Crystal record: HoOs2Pb2 (I4/mmm)

This crystal was derived from HoRu2Sn2 (I4/mmm; itself made from HoRu2Ge2 by substitution) by replacing Ru by Fe, then replacing Fe by Os, then replacing Sn by Pb.

How was it computed?
Our DFT code relaxed the cell in PBEsol, with our DFT code's soft PAW datasets, plane waves to 420 eV, Gaussian smearing of 0.1 eV. That geometry also served for all-electron PBE (FLEUR).

Computing times, on virtual CPUs of a shared Intel Xeon (Granite Rapids) server
Method | k-points | One run
PBEsol (our DFT code) | 9×9×9 | 2.7 min on 2 CPUs
PBE (FLEUR) | 9×9×9 | not given
One run is the wall time to compute the 5-atom cell from scratch, at fixed geometry with those k-points, plus any analysis of its bands, orbitals and charges, which differs between methods.

A machine-learned potential finds that this structure, once disturbed, distorts and gains at least 369 meV per atom. The density of states is a broadened average over interpolated bands, and can be 20% or more from the value at the Fermi level itself. PBEsol: Without U the 4f levels lie too near the Fermi level. PBE: The open 4f shell is treated as ordinary bands, which puts it at or too near the Fermi level, so gaps aren't realistic. The spins were started parallel, and another order may lie lower.

Where are the atoms?
data_HoOs2Pb2
_symmetry_space_group_name_H-M 'I4/mmm'
_symmetry_Int_Tables_number 139
_cell_length_a 4.416
_cell_length_b 4.416
_cell_length_c 11.489
_cell_angle_alpha 90
_cell_angle_beta 90
_cell_angle_gamma 90
loop_
_atom_site_label
_atom_site_fract_x
_atom_site_fract_y
_atom_site_fract_z
Os1 0 0.5 0.25
Pb1 0 0 0.3766
Ho1 0 0 0

What does the calculation predict?
Property | PBEsol | PBE
Formation energy (eV/atom) | 0.631 | n/a
Spin moment per atom (μB) | 0.71 | 0.72
Volume per atom (Å³) | 22.40 | n/a
Density of states at E_F (states/eV per atom) | 1.97 | 4.36

It has no band gap in PBEsol, and the states at the Fermi level are mainly Ho f and Os d. r2SCAN+rVV10 in our DFT code has no result, as it didn't converge within the allowed steps. The machine-learned potential MACE-MPA-0 has no result, as it relaxes the crystal to another structure.

What is known of its stability?
In PBEsol it is unstable against its elements.